Crystal record: Cd3Zn2S4Te (R3m)

The starting structure is that of CdS (F-43m), with 1/5 of the S replaced by Te and 2/5 of the Cd replaced by Zn in one ordered arrangement.

How was it computed?
Structure relaxed by r2SCAN in our DFT code. Also run on that structure: G0W0@r2SCAN (VASP).

Computing times, on virtual CPUs of a shared AMD EPYC server
Method | k-points | One run
r2SCAN (our DFT code) | 7×7×7 | 3.2 min on 1 CPU
TM (VASP) | 7×7×7 | not given
mBJ (VASP) | 7×7×7 | not given
r2SCAN0 (our DFT code) | 4×4×4 | 1.7 min on 4 CPUs
HSE06 (VASP) | 4×4×4 | not given
G0W0@r2SCAN (VASP) | 3×3×3 | not given
One run is the wall time to compute the 10-atom cell from scratch, at fixed geometry with those k-points, plus any analysis of its bands, orbitals and charges, which differs between methods. Semilocal runs correct the energies, forces and stresses of HSE06 (VASP) for a coarse k-mesh, and a single run's time leaves them out.

The G0W0@r2SCAN gap is rough, as its basis and k-mesh aren't fully converged. Spin-orbit coupling is left out of the properties listed below, though the crystal holds Te. The formation energy's elemental references include the S8 molecule. For the thermal conductivity, force constants were fitted to randomly displaced supercells, with k-meshes of their own, for the phonons' Boltzmann equation with three-phonon, four-phonon and isotope scattering. The crystal is perfect, ordered and at its 0 K volume, and conduction and scattering by electrons are left out. With r2SCAN or PBEsol, half of about 90 measured crystals came within a fifth and nine in ten within a factor of 2, not counting the softest and most anharmonic, for which no value is given. A random alloy can conduct several times less than an ordered one, and tens of times less if its masses differ widely. A learned potential lacks long-range dipole forces, and is typically 10 to 25% from DFT.

What does the calculation predict?
Property | r2SCAN | G0W0@r2SCAN
Band gap (eV) | 0.72 | 1.36
Formation energy (eV/atom) | −0.783 | n/a
Volume per atom (Å³) | 24.78 | n/a
Mean lattice thermal conductivity at 300 K (W/(m K)) | 6.56 | n/a

In r2SCAN the gap is direct; the valence edge is mainly Te p; the conduction edge is mainly Cd s and S s. r2SCAN0 typically makes a semiconductor's gap 0.7 eV too wide. The hybrid r2SCAN0 in our DFT code disagrees on the band gap, giving 2.09 eV. PBEsol in our DFT code disagrees on the band gap, giving 0.24 eV.

What is known of its stability?
At 0 K, r2SCAN finds no imaginary vibration at the zone centre.

Where are the atoms?
The crystal is trigonal (R3m). Its primitive cell in POSCAR format:
Cd3Zn2S4Te
1.0
-4.1205 0 0
2.0603 -3.5685 0
2.0603 1.1895 16.8528
S Zn Cd Te
4 2 3 1
Direct
0.0934 0.0467 0.1401
0.8955 0.4477 0.3432
0.508 0.254 0.762
0.2919 0.6459 0.9378
0.4161 0.2081 0.6242
0.1999 0.5999 0.7998
0.9931 0.9966 0.9897
0.7952 0.3976 0.1927
0.5978 0.7989 0.3967
0.7091 0.8546 0.5637